Relaxed structures: AgCu

In AgCu, one Ag atom in 20 (site 2 of 5) was replaced by Li or Au. All runs used one cell of 40 atoms, in which the atoms and the lattice relaxed.

AgCu (P4mm), relaxed in r2SCAN (our DFT code):
{"group": "P4mm", "cell": {"a": 2.865, "c": 17.525}, "sites": [["Ag", "1a", 0, 0, 0.1805], ["Ag", "1a", 0, 0, 0.4183], ["Ag", "1b", 0.5, 0.5, 0.2996], ["Ag", "1b", 0.5, 0.5, 0.5373], ["Ag", "1b", 0.5, 0.5, 0.7376], ["Cu", "1a", 0, 0, 0.6373], ["Cu", "1a", 0, 0, 0.8387], ["Cu", "1a", 0, 0, 0.9994], ["Cu", "1b", 0.5, 0.5, 0.0796], ["Cu", "1b", 0.5, 0.5, 0.9189]]}

AgCu (P4mm), relaxed in PBEsol (our DFT code):
{"group": "P4mm", "cell": {"a": 2.833, "c": 17.476}, "sites": [["Ag", "1a", 0, 0, 0.1828], ["Ag", "1a", 0, 0, 0.4179], ["Ag", "1b", 0.5, 0.5, 0.3006], ["Ag", "1b", 0.5, 0.5, 0.5357], ["Ag", "1b", 0.5, 0.5, 0.7361], ["Cu", "1a", 0, 0, 0.0004], ["Cu", "1a", 0, 0, 0.6357], ["Cu", "1a", 0, 0, 0.8371], ["Cu", "1b", 0.5, 0.5, 0.082], ["Cu", "1b", 0.5, 0.5, 0.9188]]}

AgCu (P4mm), relaxed in SOGGA (VASP):
{"group": "P4mm", "cell": {"a": 2.818, "c": 17.442}, "sites": [["Ag", "1a", 0, 0, 0.1837], ["Ag", "1a", 0, 0, 0.4178], ["Ag", "1b", 0.5, 0.5, 0.301], ["Ag", "1b", 0.5, 0.5, 0.535], ["Ag", "1b", 0.5, 0.5, 0.7355], ["Cu", "1a", 0, 0, 0.0009], ["Cu", "1a", 0, 0, 0.6352], ["Cu", "1a", 0, 0, 0.8364], ["Cu", "1b", 0.5, 0.5, 0.083], ["Cu", "1b", 0.5, 0.5, 0.9187]]}

Li substituting for Ag (site 2 of 5) in AgCu (P4mm), 1 in 20, relaxed in r2SCAN (our DFT code):
{"group": "I4mm", "cell": {"a": 5.698, "c": 35.243}, "sites": [["Ag", "2a", 0, 0, 0.2918], ["Ag", "2a", 0, 0, 0.7911], ["Ag", "2a", 0, 0, 0.9105], ["Ag", "4b", 0, 0.5, 0.2916], ["Ag", "4b", 0, 0.5, 0.4097], ["Ag", "8c", 0.2494, 0.2494, 0.351], ["Ag", "8c", 0.2496, 0.2496, 0.6313], ["Ag", "8c", 0.2497, 0.2497, 0.2319], ["Cu", "2a", 0, 0, 0.0811], ["Cu", "2a", 0, 0, 0.1815], ["Cu", "2a", 0, 0, 0.5007], ["Cu", "2a", 0, 0, 0.5801], ["Cu", "2a", 0, 0, 0.6817], ["Cu", "2a", 0, 0, 0.9986], ["Cu", "4b", 0, 0.5, 0.0806], ["Cu", "4b", 0, 0.5, 0.1816], ["Cu", "4b", 0, 0.5, 0.4995], ["Cu", "8c", 0.2439, 0.2439, 0.4594], ["Cu", "8c", 0.2474, 0.2474, 0.0402], ["Li", "2a", 0, 0, 0.4078]]}

Li substituting for Ag (site 2 of 5) in AgCu (P4mm), 1 in 20, relaxed in PBEsol (our DFT code):
{"group": "I4mm", "cell": {"a": 5.642, "c": 35.049}, "sites": [["Ag", "2a", 0, 0, 0.292], ["Ag", "2a", 0, 0, 0.7912], ["Ag", "2a", 0, 0, 0.9098], ["Ag", "4b", 0, 0.5, 0.2918], ["Ag", "4b", 0, 0.5, 0.4086], ["Ag", "8c", 0.2493, 0.2493, 0.632], ["Ag", "8c", 0.2497, 0.2497, 0.2327], ["Ag", "8c", 0.2497, 0.2497, 0.3505], ["Cu", "2a", 0, 0, 0.0821], ["Cu", "2a", 0, 0, 0.1823], ["Cu", "2a", 0, 0, 0.5008], ["Cu", "2a", 0, 0, 0.5805], ["Cu", "2a", 0, 0, 0.6825], ["Cu", "2a", 0, 0, 0.9976], ["Cu", "4b", 0, 0.5, 0.0813], ["Cu", "4b", 0, 0.5, 0.1824], ["Cu", "4b", 0, 0.5, 0.499], ["Cu", "8c", 0.2422, 0.2422, 0.4582], ["Cu", "8c", 0.2459, 0.2459, 0.0402], ["Li", "2a", 0, 0, 0.4062]]}

Li substituting for Ag (site 2 of 5) in AgCu (P4mm), 1 in 20, relaxed in SOGGA (VASP):
{"group": "I4mm", "cell": {"a": 5.614, "c": 34.975}, "sites": [["Ag", "2a", 0, 0, 0.2919], ["Ag", "2a", 0, 0, 0.7912], ["Ag", "2a", 0, 0, 0.9092], ["Ag", "4b", 0, 0.5, 0.2918], ["Ag", "4b", 0, 0.5, 0.4081], ["Ag", "8c", 0.2494, 0.2494, 0.6323], ["Ag", "8c", 0.2497, 0.2497, 0.233], ["Ag", "8c", 0.2497, 0.2497, 0.3503], ["Cu", "2a", 0, 0, 0.0823], ["Cu", "2a", 0, 0, 0.1825], ["Cu", "2a", 0, 0, 0.5006], ["Cu", "2a", 0, 0, 0.581], ["Cu", "2a", 0, 0, 0.6828], ["Cu", "2a", 0, 0, 0.9976], ["Cu", "4b", 0, 0.5, 0.0817], ["Cu", "4b", 0, 0.5, 0.1827], ["Cu", "4b", 0, 0.5, 0.4989], ["Cu", "8c", 0.2429, 0.2429, 0.4578], ["Cu", "8c", 0.2464, 0.2464, 0.0403], ["Li", "2a", 0, 0, 0.4059]]}

Au substituting for Ag (site 2 of 5) in AgCu (P4mm), 1 in 20, relaxed in r2SCAN (our DFT code):
{"group": "I4mm", "cell": {"a": 5.733, "c": 35.028}, "sites": [["Ag", "2a", 0, 0, 0.2906], ["Ag", "2a", 0, 0, 0.791], ["Ag", "2a", 0, 0, 0.9103], ["Ag", "4b", 0, 0.5, 0.2908], ["Ag", "4b", 0, 0.5, 0.4096], ["Ag", "8c", 0.2495, 0.2495, 0.6312], ["Ag", "8c", 0.2497, 0.2497, 0.8502], ["Ag", "8c", 0.25, 0.25, 0.7313], ["Au", "2a", 0, 0, 0.4102], ["Cu", "2a", 0, 0, 0.0813], ["Cu", "2a", 0, 0, 0.1812], ["Cu", "2a", 0, 0, 0.5015], ["Cu", "2a", 0, 0, 0.5801], ["Cu", "2a", 0, 0, 0.6814], ["Cu", "2a", 0, 0, 0.9991], ["Cu", "4b", 0, 0.5, 0.0004], ["Cu", "4b", 0, 0.5, 0.0806], ["Cu", "4b", 0, 0.5, 0.1813], ["Cu", "8c", 0.2471, 0.2471, 0.4602], ["Cu", "8c", 0.2472, 0.2472, 0.0405]]}

Au substituting for Ag (site 2 of 5) in AgCu (P4mm), 1 in 20, relaxed in PBEsol (our DFT code):
{"group": "I4mm", "cell": {"a": 5.671, "c": 34.908}, "sites": [["Ag", "2a", 0, 0, 0.2909], ["Ag", "2a", 0, 0, 0.7911], ["Ag", "2a", 0, 0, 0.9091], ["Ag", "4b", 0, 0.5, 0.291], ["Ag", "4b", 0, 0.5, 0.4085], ["Ag", "8c", 0.2495, 0.2495, 0.6319], ["Ag", "8c", 0.2497, 0.2497, 0.8497], ["Ag", "8c", 0.25, 0.25, 0.2321], ["Au", "2a", 0, 0, 0.4089], ["Cu", "2a", 0, 0, 0.082], ["Cu", "2a", 0, 0, 0.182], ["Cu", "2a", 0, 0, 0.5009], ["Cu", "2a", 0, 0, 0.5809], ["Cu", "2a", 0, 0, 0.6822], ["Cu", "2a", 0, 0, 0.9987], ["Cu", "4b", 0, 0.5, 0.0814], ["Cu", "4b", 0, 0.5, 0.1821], ["Cu", "4b", 0, 0.5, 0.4999], ["Cu", "8c", 0.2474, 0.2474, 0.0406], ["Cu", "8c", 0.2475, 0.2475, 0.459]]}

Au substituting for Ag (site 2 of 5) in AgCu (P4mm), 1 in 20, relaxed in SOGGA (VASP):
{"group": "I4mm", "cell": {"a": 5.642, "c": 34.827}, "sites": [["Ag", "2a", 0, 0, 0.2909], ["Ag", "2a", 0, 0, 0.7912], ["Ag", "2a", 0, 0, 0.9084], ["Ag", "4b", 0, 0.5, 0.291], ["Ag", "4b", 0, 0.5, 0.408], ["Ag", "8c", 0.2497, 0.2497, 0.6322], ["Ag", "8c", 0.2499, 0.2499, 0.8495], ["Ag", "8c", 0.25, 0.25, 0.7324], ["Au", "2a", 0, 0, 0.4086], ["Cu", "2a", 0, 0, 0.0821], ["Cu", "2a", 0, 0, 0.1823], ["Cu", "2a", 0, 0, 0.5004], ["Cu", "2a", 0, 0, 0.5814], ["Cu", "2a", 0, 0, 0.6824], ["Cu", "2a", 0, 0, 0.9989], ["Cu", "4b", 0, 0.5, 0.0817], ["Cu", "4b", 0, 0.5, 0.1824], ["Cu", "4b", 0, 0.5, 0.4997], ["Cu", "8c", 0.2483, 0.2483, 0.0407], ["Cu", "8c", 0.2484, 0.2484, 0.4585]]}
